Relaxed structures: SnGe5Si2

In SnGe5Si2, one Sn atom in 4 was replaced by P, As or Tl. All runs used one cell of 32 atoms, in which the atoms and the lattice relaxed.

P substituting for Sn in SnGe5Si2 (P3m1), 1 in 4, relaxed in PBE:
{"group": "P3m1", "cell": {"a": 8.126, "c": 13.377}, "sites": [["Ge", "1a", 0, 0, 0.0926], ["Ge", "1b", "1/3", "2/3", 0.167], ["Ge", "1b", "1/3", "2/3", 0.3545], ["Ge", "1c", "2/3", "1/3", 0.6409], ["Ge", "1c", "2/3", "1/3", 0.8261], ["Ge", "3d", 0.159, 0.3179, 0.8331], ["Ge", "3d", 0.1651, 0.3302, 0.6442], ["Ge", "3d", 0.3311, 0.1655, 0.1639], ["Ge", "3d", 0.3317, 0.1659, 0.3531], ["Ge", "3d", 0.5001, 0.0003, 0.1063], ["P", "1a", 0, 0, 0.902], ["Si", "1a", 0, 0, 0.4101], ["Si", "1a", 0, 0, 0.5852], ["Si", "3d", 0.0007, 0.5003, 0.5872], ["Si", "3d", 0.0007, 0.5003, 0.4106], ["Sn", "3d", 0.5022, 0.0044, 0.9088]]}

As substituting for Sn in SnGe5Si2 (P3m1), 1 in 4, relaxed in PBE:
{"group": "P3m1", "cell": {"a": 8.145, "c": 13.427}, "sites": [["As", "1a", 0, 0, 0.9033], ["Ge", "1a", 0, 0, 0.0992], ["Ge", "1b", "1/3", "2/3", 0.1673], ["Ge", "1b", "1/3", "2/3", 0.3545], ["Ge", "1c", "2/3", "1/3", 0.6408], ["Ge", "1c", "2/3", "1/3", 0.8261], ["Ge", "3d", 0.0001, 0.5, 0.1063], ["Ge", "3d", 0.1634, 0.3268, 0.8306], ["Ge", "3d", 0.1658, 0.3316, 0.6429], ["Ge", "3d", 0.3323, 0.1662, 0.3537], ["Ge", "3d", 0.3327, 0.1664, 0.1654], ["Si", "1a", 0, 0, 0.4103], ["Si", "1a", 0, 0, 0.5854], ["Si", "3d", 0.0003, 0.5002, 0.5863], ["Si", "3d", 0.0005, 0.5002, 0.4105], ["Sn", "3d", 0.5022, 0.0045, 0.9087]]}

Tl substituting for Sn in SnGe5Si2 (P3m1), 1 in 4, relaxed in PBE:
{"group": "P3m1", "cell": {"a": 8.138, "c": 13.573}, "sites": [["Ge", "1a", 0, 0, 0.1125], ["Ge", "1b", "1/3", "2/3", 0.1672], ["Ge", "1b", "1/3", "2/3", 0.3536], ["Ge", "1c", "2/3", "1/3", 0.6431], ["Ge", "1c", "2/3", "1/3", 0.828], ["Ge", "3d", 0.0002, 0.5001, 0.1048], ["Ge", "3d", 0.1641, 0.3282, 0.824], ["Ge", "3d", 0.1673, 0.3346, 0.6409], ["Ge", "3d", 0.3349, 0.1674, 0.3539], ["Ge", "3d", 0.3351, 0.1675, 0.1685], ["Si", "1a", 0, 0, 0.4097], ["Si", "1a", 0, 0, 0.584], ["Si", "3d", 0.5002, 0.0003, 0.4109], ["Si", "3d", 0.5003, 0.0005, 0.5846], ["Sn", "3d", 0.0035, 0.5017, 0.9066], ["Tl", "1a", 0, 0, 0.9192]]}
